Relaxed structures: InGa2As2Sb

In InGa2As2Sb, one Ga atom in 10 was replaced by Be, Mg or Si. All runs used one cell of 30 atoms, in which the atoms and the lattice relaxed.

InGa2As2Sb (I-4m2), relaxed in r2SCAN+D3(BJ):
{"group": "I-4m2", "cell": {"a": 4.191, "c": 17.908}, "sites": [["As", "4f", 0, 0.5, 0.5878], ["Ga", "4e", 0, 0, 0.3371], ["In", "2a", 0, 0, 0], ["Sb", "2c", 0, 0.5, 0.25]]}

Be substituting for Ga in InGa2As2Sb (I-4m2), 1 in 10, relaxed in r2SCAN:
30
Lattice="-8.3345 4.1905 0 -4.1669 -8.3802 0 6.2507 2.0949 8.9699" pbc="T T T"
In -8.334 -4.19 0.006
As -4.167 -6.285 1.58
As -8.341 -2.081 1.572
As -4.177 -2.104 1.576
As -8.324 2.105 1.576
As -4.161 2.082 1.572
Ga -2.085 -6.333 2.944
Ga -6.258 -2.132 2.944
Ga -2.084 -2.095 2.914
Ga -6.244 2.133 2.944
Ga -2.082 2.143 2.944
Sb -2.101 -4.198 4.48
Sb -6.251 0 4.479
Sb -2.066 0.008 4.48
Sb -6.406 -4.186 4.57
Sb 2.239 -0.004 4.57
Ga -4.222 -4.18 6.031
Ga 0.055 -0.01 6.031
Ga -0.007 -4.243 6.077
Ga -4.16 0.053 6.077
Be -4.167 4.19 6.099
As 4.162 1.973 7.3
As -4.162 2.217 7.3
As -4.177 -2.076 7.387
As 0.01 -2.114 7.387
As 0 2.095 7.382
In 2.135 -2.101 8.947
In -2.119 2.105 8.944
In 2.119 2.085 8.944
In 6.2 2.101 8.947

Be substituting for Ga in InGa2As2Sb (I-4m2), 1 in 10, relaxed in PBEsol:
30
Lattice="-8.2993 4.1742 0 -4.1493 -8.3476 0 6.2243 2.0867 8.943" pbc="T T T"
In -8.299 -4.174 0.008
As -4.149 -6.261 1.574
As -8.306 -2.07 1.565
As -4.162 -2.098 1.57
As -8.287 2.098 1.57
As -4.142 2.07 1.565
Ga -2.076 -6.312 2.936
Ga -6.233 -2.127 2.937
Ga -2.075 -2.087 2.903
Ga -6.215 2.127 2.937
Ga -2.073 2.138 2.936
Sb -2.093 -4.182 4.466
Sb -6.224 0 4.465
Sb -2.056 0.008 4.466
Sb -6.393 -4.169 4.565
Sb 2.244 -0.005 4.565
Ga -4.208 -4.162 6.012
Ga 0.059 -0.012 6.012
Ga -0.008 -4.23 6.061
Ga -4.141 0.056 6.061
Be -4.15 4.174 6.084
As 4.144 1.953 7.272
As -4.144 2.221 7.272
As -4.159 -2.065 7.366
As 0.01 -2.108 7.366
As 0 2.087 7.359
In 2.129 -2.093 8.919
In -2.111 2.099 8.915
In 2.111 2.074 8.915
In 6.17 2.093 8.919

Be substituting for Ga in InGa2As2Sb (I-4m2), 1 in 10, relaxed in r2SCAN+D3(BJ):
30
Lattice="-8.2904 4.1683 0 -4.1448 -8.3359 0 6.2176 2.0838 8.9273" pbc="T T T"
In -8.29 -4.168 0.007
As -4.145 -6.252 1.574
As -8.297 -2.069 1.565
As -4.156 -2.094 1.569
As -8.28 2.094 1.569
As -4.139 2.07 1.565
Ga -2.074 -6.301 2.93
Ga -6.225 -2.121 2.93
Ga -2.072 -2.084 2.899
Ga -6.21 2.122 2.93
Ga -2.071 2.133 2.93
Sb -2.09 -4.176 4.459
Sb -6.218 0 4.458
Sb -2.055 0.008 4.459
Sb -6.375 -4.163 4.55
Sb 2.23 -0.005 4.55
Ga -4.201 -4.158 6.003
Ga -0.008 -4.221 6.049
Ga 0.056 -0.01 6.003
Ga -4.137 0.053 6.049
Be -4.145 4.168 6.07
As 4.139 1.96 7.262
As 0 2.084 7.346
As -4.14 2.208 7.262
As -4.155 -2.064 7.351
As 0.01 -2.104 7.351
In 2.125 -2.09 8.904
In -2.108 2.094 8.901
In 2.108 2.074 8.901
In 6.165 2.09 8.904

Mg substituting for Ga in InGa2As2Sb (I-4m2), 1 in 10, spin-polarized, relaxed in r2SCAN:
30
Lattice="-8.4016 4.2371 0 -4.204 -8.4803 0 6.3028 2.1216 9.0374" pbc="T T T"
In -4.209 -8.452 0.012
In -4.197 -4.269 0.012
As -4.181 -2.099 1.537
As -8.423 2.095 1.537
As -4.203 -6.361 1.604
As -8.382 -2.142 1.602
As -4.222 2.138 1.602
Ga -2.101 -6.361 2.946
Ga -6.26 -2.136 2.928
Ga -2.101 -2.12 2.923
Ga -6.344 2.132 2.928
Ga -2.102 2.12 2.946
Sb -6.292 -4.242 4.47
Sb -2.075 -4.232 4.512
Sb -6.302 -0.002 4.498
Sb -2.127 -0.009 4.512
Sb 2.089 0.001 4.47
Ga -4.21 -4.275 6.066
Ga 0.015 -4.16 6.123
Ga -4.218 -0.081 6.123
Ga 0.007 0.034 6.066
Mg -4.2 4.238 6.248
As -4.208 -2.189 7.446
As 0.005 -2.052 7.446
As 0.001 2.12 7.446
As 0.007 -6.204 7.486
As -4.21 1.964 7.486
In -2.101 -2.12 9.034
In -2.115 2.06 9.034
In 2.116 2.18 9.034

Mg substituting for Ga in InGa2As2Sb (I-4m2), 1 in 10, spin-polarized, relaxed in PBEsol:
30
Lattice="-8.368 4.2237 0 -4.1879 -8.455 0 6.2779 2.1156 9.0113" pbc="T T T"
In -4.193 -8.424 0.015
In -4.181 -4.259 0.015
As -4.163 -2.092 1.527
As -8.391 2.087 1.527
As -4.187 -6.342 1.603
As -8.348 -2.137 1.596
As -4.206 2.133 1.596
Ga -2.09 -6.339 2.939
Ga -6.233 -2.13 2.916
Ga -2.093 -2.114 2.913
Ga -6.321 2.126 2.916
Ga -2.096 2.111 2.939
Sb -6.276 -4.23 4.457
Sb -2.068 -4.217 4.501
Sb -6.277 -0.002 4.481
Sb -2.118 -0.011 4.501
Sb 2.09 0.001 4.457
Ga -4.199 -4.267 6.047
Ga 0.013 0.038 6.047
Ga 0.016 -4.135 6.104
Ga -4.202 -0.093 6.104
Mg -4.183 4.225 6.246
As -4.193 -2.19 7.426
As 0.007 -2.038 7.426
As 0.001 2.113 7.427
As 0.009 -6.176 7.463
As -4.196 1.947 7.463
In -2.093 -2.114 9.007
In -2.108 2.051 9.008
In 2.109 2.176 9.008

Mg substituting for Ga in InGa2As2Sb (I-4m2), 1 in 10, spin-polarized, relaxed in r2SCAN+D3(BJ):
30
Lattice="-8.3548 4.2156 0 -4.1812 -8.4385 0 6.268 2.1115 8.9935" pbc="T T T"
In -4.186 -8.409 0.014
In -4.175 -4.249 0.014
As -4.158 -2.089 1.529
As -8.377 2.084 1.529
As -4.18 -6.329 1.6
As -8.335 -2.132 1.594
As -4.199 2.128 1.594
Ga -2.087 -6.329 2.932
Ga -6.225 -2.126 2.912
Ga -2.09 -2.11 2.908
Ga -6.309 2.121 2.912
Ga -2.093 2.109 2.932
Sb -6.264 -4.221 4.45
Sb -2.065 -4.21 4.49
Sb -6.267 -0.002 4.474
Sb -2.114 -0.01 4.49
Sb 2.084 0.001 4.45
Ga -4.19 -4.255 6.036
Ga 0.01 0.035 6.036
Ga 0.015 -4.135 6.093
Ga -4.195 -0.085 6.093
Mg -4.177 4.217 6.227
As 0.008 -6.171 7.447
As -4.186 -2.181 7.408
As 0.006 -2.039 7.408
As -4.188 1.951 7.447
As 0.001 2.109 7.409
In -2.09 -2.11 8.99
In -2.103 2.049 8.99
In 2.105 2.169 8.99

Si substituting for Ga in InGa2As2Sb (I-4m2), 1 in 10, relaxed in r2SCAN:
30
Lattice="-8.4259 4.2378 0 -4.2124 -8.4746 0 6.3192 2.1184 9.0027" pbc="T T T"
In -4.221 -4.224 0.004
In -8.41 0.04 0.007
In -4.228 -0.039 0.007
In -8.418 4.225 0.004
As -4.213 -6.356 1.573
As -8.442 -2.105 1.553
As -4.224 -2.134 1.606
As -8.414 2.135 1.606
As -4.196 2.106 1.553
Ga -2.097 -6.342 2.926
Ga -6.357 -2.1 2.928
Ga -2.106 -2.119 2.942
Ga -6.282 2.1 2.928
Ga -2.116 2.105 2.926
Sb -6.351 -4.235 4.514
Sb -2.14 -4.237 4.499
Sb -6.319 0 4.503
Sb -2.072 0 4.499
Sb 2.138 -0.002 4.514
Ga -0.018 -4.25 6.053
Ga -4.228 -4.222 6.109
Ga -4.195 0.013 6.053
Ga 0.016 -0.015 6.109
Si -4.213 4.238 6.076
As -4.213 -2.09 7.422
As 0 -2.147 7.422
As 0 2.119 7.419
As 4.208 2.056 7.388
As -4.208 2.182 7.388
In -2.106 -2.119 9.001

Si substituting for Ga in InGa2As2Sb (I-4m2), 1 in 10, relaxed in PBEsol:
30
Lattice="-8.3952 4.2219 0 -4.197 -8.4426 0 6.2961 2.1103 8.9834" pbc="T T T"
In -8.395 -4.221 -0.001
In -4.205 -4.207 0.003
In -8.378 0.044 0.008
In -4.215 -0.043 0.008
In -8.387 4.208 0.003
As -8.413 -2.096 1.547
As -4.18 2.097 1.547
As -4.197 -6.332 1.567
As -4.21 -2.128 1.604
As -8.382 2.128 1.604
Ga -2.09 -6.319 2.919
Ga -6.336 -2.091 2.922
Ga -2.099 -2.111 2.936
Ga -6.256 2.091 2.922
Ga -2.107 2.098 2.919
Sb -6.326 -4.218 4.503
Sb -2.136 -4.222 4.489
Sb -6.296 0 4.495
Sb -2.061 0 4.489
Sb 2.128 -0.003 4.503
Ga -0.02 -4.241 6.04
Ga -4.177 0.019 6.04
Ga -4.214 -4.202 6.099
Ga 0.017 -0.019 6.099
Si -4.198 4.222 6.06
As -4.197 -2.077 7.407
As -0.001 -2.145 7.407
As 4.192 2.047 7.376
As 0 2.111 7.402
As -4.192 2.175 7.376

Si substituting for Ga in InGa2As2Sb (I-4m2), 1 in 10, relaxed in r2SCAN+D3(BJ):
30
Lattice="-8.3828 4.2169 0 -4.1909 -8.4328 0 6.2868 2.1079 8.9557" pbc="T T T"
In -4.198 -4.204 0.004
In -8.368 0.04 0.007
In -4.206 -0.039 0.007
In -8.376 4.205 0.004
As -8.399 -2.095 1.546
As -4.175 2.096 1.546
As -4.191 -6.325 1.566
As -4.203 -2.124 1.599
As -8.371 2.124 1.599
Ga -2.086 -6.311 2.911
Ga -6.324 -2.089 2.912
Ga -2.096 -2.108 2.927
Ga -6.25 2.09 2.912
Ga -2.105 2.095 2.911
Sb -6.317 -4.214 4.49
Sb -2.13 -4.216 4.476
Sb -6.287 0 4.481
Sb -2.061 0 4.476
Sb 2.126 -0.003 4.49
Ga -0.018 -4.23 6.023
Ga -4.173 0.013 6.023
Si -4.192 4.217 6.044
Ga -4.207 -4.201 6.078
Ga 0.016 -0.016 6.078
As 4.186 2.047 7.349
As -4.187 2.169 7.349
As -4.191 -2.08 7.382
As 0 -2.137 7.382
As 0 2.108 7.379
In -2.096 -2.108 8.954
